ErGd2Ni6Al9 (P6/mmm)

The starting structure is that of ErNi2Al3 (P6/mmm), with the Er on one of its sites replaced by Gd.

Method
VASP relaxed the atoms and the lattice in PBE+U, with PBE PAW potentials (Al, Ni_pv, Gd, Er_3), a 520 eV cutoff, Gaussian smearing of 0.1 eV, U = 6 eV on Gd f and 4×4×7 k-points along the computed cell's own vectors. The spins are collinear and spin–orbit coupling is left out, so no moment has an orbital part. An atom's moment is the part within a sphere round it, so the atoms' moments needn't add up to the cell's. In a test, a search of spin orders like the one below ended with antiparallel spins for three in four known antiferromagnets, and with parallel ones for seven in eight ferromagnets.

Computing times, on virtual CPUs of a shared Intel Xeon server
Method | k-points | Work | Runs | Total CPU time
PBE+U (VASP) | 4×4×7 | 1 cell of 18 atoms, relaxed | 6 | 8.2 h
A total includes any relaxation, mostly from another method's geometry, and further runs for band edges, spin states, other properties or references, whose cells and meshes can differ.

The 4f electrons of Er are frozen in the core, as in Er³⁺, so no computed moment includes theirs. By Hund's rules the free ion has 9 μB, from spin and orbit together, and a crystal's field can lower that. The PBE+U formation energy is against the pure elements, each relaxed by the same method, and has no fitted corrections. In a test on known compounds, such values lay typically 0.05 eV per atom from measured enthalpies, and over 0.18 in one case of ten. It doesn't show whether the crystal is stable against other compounds.

Structure
The crystal is hexagonal (P6/mmm). Its 18-atom cell in JSON:
{"lattice_angstrom": [[9.0321, 0.0, 0.0], [-4.516, 7.822, 0.0], [0.0, 0.0, 4.0737]], "species": ["Al", "Al", "Al", "Al", "Al", "Al", "Al", "Al", "Al", "Ni", "Ni", "Ni", "Ni", "Ni", "Ni", "Gd", "Gd", "Er"], "fractional": [[0.5, 0.0, 0.5], [0.0, 0.5, 0.5], [0.5, 0.5, 0.5], [0.2953, 0.0, 0.0], [0.2953, 0.2953, 0.0], [0.0, 0.7047, 0.0], [0.0, 0.2953, 0.0], [0.7047, 0.7047, 0.0], [0.7047, 0.0, 0.0], [0.8198, 0.6395, 0.5], [0.6395, 0.8198, 0.5], [0.1802, 0.8198, 0.5], [0.1802, 0.3605, 0.5], [0.8198, 0.1802, 0.5], [0.3605, 0.1802, 0.5], [0.6667, 0.3333, 0.0], [0.3333, 0.6667, 0.0], [0.0, 0.0, 0.5]]}

Spin moments in μB, without the 4f electrons of Er, in the same order of atoms:
PBE+U: 0.00 0.00 0.00 0.00 0.00 0.00 0.00 0.00 0.00 0.00 0.00 0.00 0.00 0.00 0.00 6.93 −6.93 0.00

Results
Property | Method and value
Net spin moment of the 18-atom cell, without the 4f electrons of Er | PBE+U gives 0.00 μB
Formation energy | PBE+U gives −0.648 eV/atom
Volume | PBE+U gives 15.99 Å³ per atom

In PBE+U the state given has antiparallel spins that cancel, and no gap or one of under 0.1 eV. Its spins started with sizes of 7 μB on Gd. The crystal was first relaxed from a start with the spin of Gd opposed to those of the 3d metals, and two other patterns of signs were then tried at that geometry. The lower lay 9 meV per atom of Gd below the first state, so it was relaxed in its turn and is the one given. The first had parallel spins, with a net moment of 14.28 μB for this cell. So small a difference leaves the true order open. The relaxation kept the symmetry of the atoms and their starting spins. Any distortions of under 0.02 Å were then averaged out.